Crystal record: KLaAl2As2 (Pm)

This crystal was modelled from RbLaAl2As2 (Pm; itself made from BaSi2 by substitution) by replacing Rb by K.

The geometry is from PBE (VASP, 450 eV cutoff) under symmetry constraints. Single-point runs followed with the hybrid HSE06@PBE (GPAW). Values from the machine-learned potential PET-OMAD-S follow a separate relaxation.

Computing times, on virtual CPUs of a shared server
Method | k-points | One run
PBE (VASP) | 5×6×3 | not given
HSE06@PBE (GPAW) | 3×4×2 | 1.9 min on 2 CPUs
PET-OMAD-S | n/a | under 1 s on 1 CPU
One run is the wall time to compute the 6-atom cell from scratch, at fixed geometry with those k-points, plus any analysis of its bands, orbitals and charges, which differs between methods.

The HSE06@PBE k-mesh misses a band edge, which was reached by a step of 0.36 eV along the PBE bands.

Band gap (eV): PBE gives 0.24, HSE06@PBE gives 0.43
Formation energy (eV/atom): PBE gives −0.493, PET-OMAD-S gives −0.467
Volume per atom (Å³): PBE gives 32.07, PET-OMAD-S gives 30.47
Bulk modulus (GPa): PET-OMAD-S gives 24

The PBE gap is so narrow that the bands may be crossed or inverted.

At 0 K, PET-OMAD-S finds no imaginary vibration in a supercell of 24 atoms.

The crystal is monoclinic (Pm). Its primitive cell in fractional coordinates:
a, b, c = 5.662, 4.094, 8.513 Å; α, β, γ = 90°, 102.85°, 90°
Al 0.6617 0 0.5526
Al 0.5567 0.5 0.319
As 0.6446 0.5 0.7222
As 0.2701 0 0.32
K 0.7631 0 0.0387
La 0.1038 0.5 0.5476